Relaxed structures: HfTiO4

In HfTiO4, every Ti atom was replaced by Si or Zr. Each began in the structure of HfTiO4, and the atoms and the lattice relaxed within its symmetry.

HfSiO4 (I-4m2), relaxed in PBE (VASP):
{"group": "I-4m2", "cell": {"a": 3.747, "c": 9.831}, "sites": [["Hf", "2d", 0, 0.5, 0.75], ["O", "4e", 0, 0, 0.1785], ["O", "4f", 0, 0.5, 0.53], ["Si", "2a", 0, 0, 0]]}

HfSiO4 (I-4m2), held on the lattice of HfTiO4, relaxed in PBE (VASP):
{"group": "I-4m2", "cell": {"a": 3.911, "c": 10.149}, "sites": [["Hf", "2d", 0, 0.5, 0.75], ["O", "4e", 0, 0, 0.1774], ["O", "4f", 0, 0.5, 0.5359], ["Si", "2a", 0, 0, 0]]}
